VTaC2 (P4/mmm)

The starting structure is that of TaC (Fm-3m), with 1/2 of the Ta replaced by V in one ordered arrangement.

Structure relaxed by PBEsol in the program VASP. Relaxed separately: r2SCAN+SOC (our DFT code), the machine-learned potential SevenNet-l3i5 and PBE (our DFT code).

Computing times, on virtual CPUs of a shared Intel Xeon (Granite Rapids) server
Method | k-points | One run
PBEsol (VASP) | 11×11×8 | not given
PBE (our DFT code) | 11×11×8 | 5 s on 1 CPU
r2SCAN+SOC (our DFT code) | 11×11×8 | 47 s on 4 CPUs
SevenNet-l3i5 | n/a | under 1 s on 1 CPU
One run is the wall time to compute the 4-atom cell from scratch, at fixed geometry with those k-points, plus any analysis of its bands, orbitals and charges, which differs between methods.

The density of states is a broadened average over interpolated bands, and can be 20% or more from the value at the Fermi level itself. The formation energy's elemental references include diamond-cubic C. The Fermi velocity is from interpolated bands, which at times puts it 10 to 20% too low.

Formation energy (eV/atom): PBEsol gives −0.543, r2SCAN+SOC gives −0.618, SevenNet-l3i5 gives −0.494, PBE gives −0.535
Volume per atom (Å³): PBEsol gives 10.02, r2SCAN+SOC gives 10.16, SevenNet-l3i5 gives 10.39, PBE gives 10.26
Bulk modulus (GPa): PBEsol gives 329, SevenNet-l3i5 gives 318, PBE gives 308
Density of states at E_F (states/eV per atom): PBEsol gives 0.49, r2SCAN+SOC gives 0.48, PBE gives 0.51
Shear modulus (GPa): PBEsol gives 227, SevenNet-l3i5 gives 152, PBE gives 215
Debye temperature from elasticity (K): PBEsol gives 706, SevenNet-l3i5 gives 587, PBE gives 690
Highest phonon at Γ (cm⁻¹): PBEsol gives 700, SevenNet-l3i5 gives 674, PBE gives 674
Mean Fermi velocity (10⁵ m/s): PBEsol gives 5.3, r2SCAN+SOC gives 5.4, PBE gives 5.1

It has no band gap in PBEsol, and the states at the Fermi level are mainly V d.

At 0 K, PBEsol finds no imaginary vibration at the zone centre.

The crystal is tetragonal (P4/mmm). Its primitive cell in fractional coordinates:
a, b, c = 3.053, 3.053, 4.301 Å; α, β, γ = 90°, 90°, 90°
C 0 0 0.5
C 0.5 0.5 0
V 0.5 0.5 0.5
Ta 0 0 0